Computed properties of ZrNbAl6 (Cmmm)

This crystal was modelled from TiNbAl6 (Cmmm; itself made from TiAl3 by substitution) by replacing Ti by Zr.

We optimised the atoms and lattice with plane-wave r2SCAN in our DFT code, keeping the symmetry. For comparison we relaxed it with PBEsol (our DFT code) and the machine-learned potential MACE-MPA-0.

Computing times, on virtual CPUs of a shared AMD EPYC server
Method | k-points | One run
r2SCAN (our DFT code) | 8×8×7 | 39 s on 1 CPU
PBEsol (our DFT code) | 8×8×7 | 25 s on 1 CPU
r2SCAN-L (VASP) | 8×8×7 | not given
LAK (VASP) | 8×8×7 | not given
HSE06 (our DFT code) | 7×7×6 | 46 s on 4 CPUs
HISS+SOC (our DFT code) | 7×7×6 | 3.2 min on 12 CPUs
MACE-MPA-0 | n/a | under 1 s on 1 CPU
PBEsol+DMFT (w2dynamics) | 8×8×6 | not given
One run is the wall time to compute the 8-atom cell from scratch, at fixed geometry with those k-points, plus any analysis of its bands, orbitals and charges, which differs between methods. DMFT's k-points and times are for primitive cells, which can have fewer atoms, and one run covers its bands and all the iterations of its loop.

The resistivity is only the part that phonons cause in a perfect, ordered crystal, by the Boltzmann equation with harmonic phonons and no thermal expansion. In tests, half of 74 compounds measured 1.1 to 2 times r2SCAN's value, or 1.2 to 2.1 times PBEsol's, in part from their defects. A quarter measured more, carbides often several times as much, and a few about a third less than was computed. The mean over directions is the inverse of the mean conductivity, and is near a polycrystal's value.

{"space_group": "Cmmm (No. 65)", "abc_angstrom": [5.487, 8.786, 5.497], "angles": [90, 90, 90], "sites": [["Al", "2b", 0, 0.5, 0], ["Al", "8m", 0.25, 0.25, 0.2524], ["Al", "2d", 0, 0, 0.5], ["Zr", "2a", 0, 0, 0], ["Nb", "2c", 0, 0.5, 0.5]]}

Formation energy (eV/atom): r2SCAN gives −0.481, PBEsol gives −0.446, MACE-MPA-0 gives −0.451
Volume per atom (Å³): r2SCAN gives 16.56, PBEsol gives 16.42, MACE-MPA-0 gives 16.23
Resistivity from phonons at 300 K (mean over directions), in μΩ cm: r2SCAN gives 15.8, PBEsol gives 16.0
Bulk modulus (GPa): PBEsol gives 120, MACE-MPA-0 gives 132

It has no band gap in r2SCAN, and the states at the Fermi level are mainly Zr d and Nb d. It has none in HSE06 or HISS+SOC either. Dynamical mean-field theory (PBEsol+DMFT in w2dynamics; U = 3 eV and J = 0.48 eV on Nb d) describes the paramagnet at 600 K. Such results depend on U and J. The paramagnet is a Fermi liquid. It has a mass enhancement of 1.0 and no large unscreened d moment.

At 0 K, r2SCAN finds no imaginary vibration in a supercell of 64 atoms.